Crystal record: RbSrCoO3 (Cmce)

The starting structure is that of KBaFeO3 (Cmce), with Fe replaced by Co, Ba replaced by Sr, and K replaced by Rb.

Method
VASP relaxed the atoms and the lattice in PBE+U, with PBE PAW potentials (O, Co, Rb_sv, Sr_sv), a 520 eV cutoff, Gaussian smearing of 0.05 eV, U = 3.32 eV on Co d and 5×5×2 k-points along the computed cell's own vectors. r2SCAN was run once at that geometry, with no U, from the same starting spins. The spins are collinear and spin–orbit coupling is left out, so no moment has an orbital part. An atom's moment is the part within a sphere round it, so the atoms' moments needn't add up to the cell's. In a test, such moments on V to Ni lay typically 0.2 to 0.4 μB from measured ordered moments. In a test, a search of spin orders like the one below ended with antiparallel spins for three in four known antiferromagnets, and with parallel ones for seven in eight ferromagnets.

Computing times, on virtual CPUs of a shared server
Method | k-points | Work | Runs | Total CPU time
PBE+U (VASP) | 5×5×2 | 1 cell of 24 atoms, relaxed | 20 | 14 h
r2SCAN (VASP) | 5×5×2 | 1 cell of 24 atoms, fixed geometry | 1 | 1.7 h
A total includes any relaxation, mostly from another method's geometry, and further runs for band edges, spin states, other properties or references, whose cells and meshes can differ.

The PBE+U formation energy is against the pure elements, each relaxed by the same method but with no U on Co. It includes the fitted corrections of Wang et al. (2021) that the Materials Project uses: −0.687 eV for each O and −1.638 eV for each Co. In a test on known compounds, such values lay typically 0.05 eV per atom from measured enthalpies, and over 0.18 in one case of ten. It doesn't show whether the crystal is stable against other compounds.

Structure
The crystal is orthorhombic (Cmce). Its 24-atom cell in fractional coordinates:
a, b, c = 6.4, 6.4, 12.387 Å; α, β, γ = 90°, 90°, 126.45°
O 0.4742 0.0258 0.25
O 0.0258 0.4742 0.75
O 0.5258 0.9742 0.75
O 0.9742 0.5258 0.25
O 0.9292 0.0708 0.3808
O 0.0708 0.9292 0.6192
O 0.5708 0.4292 0.8808
O 0.1775 0.8225 0.0412
O 0.6775 0.3225 0.4588
O 0.3225 0.6775 0.5412
O 0.8225 0.1775 0.9588
O 0.4292 0.5708 0.1192
Co 0.7251 0.2749 0.8448
Co 0.2251 0.7749 0.6552
Co 0.2749 0.7251 0.1552
Co 0.7749 0.2251 0.3448
Rb 0.9602 0.0398 0.1468
Rb 0.0398 0.9602 0.8532
Rb 0.5398 0.4602 0.6468
Rb 0.4602 0.5398 0.3532
Sr 0.148 0.852 0.4126
Sr 0.352 0.648 0.9126
Sr 0.648 0.352 0.0874
Sr 0.852 0.148 0.5874

Spin moments in μB, in the same order of atoms:
PBE+U: 0.00 0.00 0.00 0.00 0.24 −0.24 0.24 −0.27 0.27 −0.27 0.27 −0.24 2.88 −2.88 −2.88 2.88 0.00 0.00 0.00 0.00 0.01 0.01 −0.01 −0.01
r2SCAN: 0.00 0.00 0.00 0.00 0.27 −0.27 0.27 −0.30 0.30 −0.30 0.30 −0.27 2.81 −2.81 −2.81 2.81 0.00 0.00 0.00 0.00 0.01 0.01 −0.01 −0.01

Results
Net spin moment of the 24-atom cell: PBE+U gives 0.00 μB, r2SCAN gives 0.00 μB
Formation energy: PBE+U gives −2.044 eV/atom
Volume: PBE+U gives 17.00 Å³ per atom

In PBE+U the state given has antiparallel spins that cancel, and a gap at the computed k-points. Its spins started with sizes of 4 μB on Co. The crystal was first relaxed from a start with parallel spins, and two other patterns of signs were then tried at that geometry. The lower lay 124 meV per atom of Co below the first state, so it was relaxed in its turn and is the one given. The first had parallel spins, with a net moment of 16.00 μB for this cell. An order that wasn't tried may lie lower. The relaxation kept the symmetry of the atoms and their starting spins. Any distortions of under 0.02 Å were then averaged out.